Relaxed structures: Ta2WMoC4

In Ta2WMoC4, every Mo atom was replaced by Ti or V. Each began in the structure of Ta2WMoC4, and the atoms and the lattice relaxed within its symmetry.

Ta2WMoC4 (Amm2), relaxed in optB88-vdW (VASP):
{"group": "Amm2", "cell": {"a": 2.985, "b": 5.741, "c": 10.356}, "sites": [["C", "4d", 0, 0.2415, 0.1658], ["C", "4e", 0.5, 0.2455, 0.918], ["Mo", "2b", 0.5, 0, 0.2471], ["Ta", "2a", 0, 0, 0.498], ["Ta", "2b", 0.5, 0, 0.7527], ["W", "2a", 0, 0, 0.0012]]}

Ta2WMoC4 (Amm2), relaxed in BEEF-vdW (VASP):
{"group": "Amm2", "cell": {"a": 2.981, "b": 5.737, "c": 10.344}, "sites": [["C", "4d", 0, 0.2415, 0.1658], ["C", "4e", 0.5, 0.2453, 0.9181], ["Mo", "2b", 0.5, 0, 0.247], ["Ta", "2a", 0, 0, 0.4979], ["Ta", "2b", 0.5, 0, 0.7528], ["W", "2a", 0, 0, 0.0013]]}

Ta2WMoC4 (Amm2), relaxed in r2SCAN+SOC (our DFT code):
{"group": "Amm2", "cell": {"a": 2.97, "b": 5.699, "c": 10.315}, "sites": [["C", "4d", 0, 0.2419, 0.1656], ["C", "4e", 0.5, 0.2456, 0.9181], ["Mo", "2b", 0.5, 0, 0.2468], ["Ta", "2a", 0, 0, 0.4978], ["Ta", "2b", 0.5, 0, 0.7534], ["W", "2a", 0, 0, 0.0013]]}

Ta2WTiC4 (Amm2), relaxed in PBEsol (our DFT code):
{"group": "Amm2", "cell": {"a": 2.974, "b": 5.645, "c": 10.387}, "sites": [["C", "4d", 0, 0.2483, 0.6637], ["C", "4e", 0.5, 0.2457, 0.9208], ["Ta", "2a", 0, 0, 0.5019], ["Ta", "2b", 0.5, 0, 0.7571], ["Ti", "2b", 0.5, 0, 0.2376], ["W", "2a", 0, 0, 0.0011]]}

Ta2WTiC4 (Amm2), relaxed in BEEF-vdW (VASP):
{"group": "Amm2", "cell": {"a": 3.005, "b": 5.693, "c": 10.497}, "sites": [["C", "4d", 0, 0.2478, 0.6637], ["C", "4e", 0.5, 0.2465, 0.9208], ["Ta", "2a", 0, 0, 0.5028], ["Ta", "2b", 0.5, 0, 0.7582], ["Ti", "2b", 0.5, 0, 0.236], ["W", "2a", 0, 0, 0.0007]]}

Ta2WVC4 (Amm2), relaxed in PBEsol (our DFT code):
{"group": "Amm2", "cell": {"a": 2.946, "b": 5.623, "c": 10.178}, "sites": [["C", "4d", 0, 0.2406, 0.1676], ["C", "4e", 0.5, 0.2451, 0.9181], ["Ta", "2a", 0, 0, 0.4947], ["Ta", "2b", 0.5, 0, 0.7527], ["V", "2b", 0.5, 0, 0.243], ["W", "2a", 0, 0, 0.0049]]}

Ta2WVC4 (Amm2), relaxed in optB88-vdW (VASP):
{"group": "Amm2", "cell": {"a": 2.978, "b": 5.674, "c": 10.295}, "sites": [["C", "4d", 0, 0.2413, 0.1675], ["C", "4e", 0.5, 0.2453, 0.9183], ["Ta", "2a", 0, 0, 0.4944], ["Ta", "2b", 0.5, 0, 0.7533], ["V", "2b", 0.5, 0, 0.2421], ["W", "2a", 0, 0, 0.0053]]}

Ta2WVC4 (Amm2), relaxed in BEEF-vdW (VASP):
{"group": "Amm2", "cell": {"a": 2.976, "b": 5.673, "c": 10.283}, "sites": [["C", "4d", 0, 0.2416, 0.1674], ["C", "4e", 0.5, 0.245, 0.9185], ["Ta", "2a", 0, 0, 0.4942], ["Ta", "2b", 0.5, 0, 0.7533], ["V", "2b", 0.5, 0, 0.242], ["W", "2a", 0, 0, 0.0055]]}

Ta2WVC4 (Amm2), relaxed in r2SCAN+SOC (our DFT code):
{"group": "Amm2", "cell": {"a": 2.962, "b": 5.63, "c": 10.274}, "sites": [["C", "4d", 0, 0.2415, 0.1672], ["C", "4e", 0.5, 0.2462, 0.9185], ["Ta", "2a", 0, 0, 0.496], ["Ta", "2b", 0.5, 0, 0.7547], ["V", "2b", 0.5, 0, 0.24], ["W", "2a", 0, 0, 0.0046]]}
